Tetragonal BaSr2CaO4 from first principles

This crystal was built from BaSr3O4 (Pm-3m) by replacing 33.3% of the Sr by Ca in an ordered pattern.

We optimised the atoms and lattice with plane-wave r2SCAN in our DFT code, keeping the symmetry. We then ran the hybrid HSE06 (VASP) on the result. For comparison we relaxed it with PBEsol (our DFT code) and the machine-learned potential SevenNet-0.

Computing times, on virtual CPUs of a shared AMD EPYC server
Method | k-points | One run
r2SCAN (our DFT code) | 5×5×5 | 22 s on 1 CPU
PBEsol (our DFT code) | 5×5×5 | 15 s on 1 CPU
r2SCAN+D3(BJ)-ATM (our DFT code) | 5×5×5 | 12 s on 1 CPU
HLE17 (VASP) | 5×5×5 | not given
HSE06 (VASP) | 3×3×3 | not given
DD-PBE0 (our DFT code) | 3×3×3 | 29 s on 1 CPU
SevenNet-0 | n/a | under 1 s on 1 CPU
One run is the wall time to compute the 8-atom cell from scratch, at fixed geometry with those k-points, plus any analysis of its bands, orbitals and charges, which differs between methods. One run of DD-PBE0 (our DFT code) leaves out the run for its permittivity.

A machine-learned potential finds that this structure, once disturbed, distorts and gains at least 9 meV per atom.

The crystal is tetragonal, P4/mmm (No. 123), with a = 5.202 Å, c = 5.206 Å. Its sites are O 1d (1/2, 1/2, 1/2), 1b (0, 0, 1/2), 2f (0, 1/2, 0); Ca 1c (1/2, 1/2, 0); Sr 2e (0, 1/2, 1/2); Ba 1a (0, 0, 0). Ba has 6 O at 2.60 Å; Sr has 6 O at 2.60 Å; Ca has 6 O at 2.60 Å.

At 0 K, r2SCAN finds it unstable, with imaginary vibration at the zone centre (down to 152i cm⁻¹).

Band gap (eV): r2SCAN gives 2.82, HSE06 gives 3.85, PBEsol gives 2.20
Formation energy (eV/atom): r2SCAN gives −2.879, PBEsol gives −2.720, SevenNet-0 gives −2.663
Volume per atom (Å³): r2SCAN gives 17.61, PBEsol gives 17.21, SevenNet-0 gives 18.17
Bulk modulus (GPa): PBEsol gives 92, SevenNet-0 gives 83
Harmonic-mean electron mass (m_e): r2SCAN gives 0.536, PBEsol gives 0.523
Harmonic-mean hole mass (m_e): r2SCAN gives 0.85, PBEsol gives 0.81
Mean electronic permittivity: r2SCAN gives 3.64, PBEsol gives 4.00
Shear modulus (GPa): PBEsol gives 54, SevenNet-0 gives 44

In r2SCAN the gap is direct; the valence edge is mainly O p; the conduction edge is mainly Sr d and Ca d.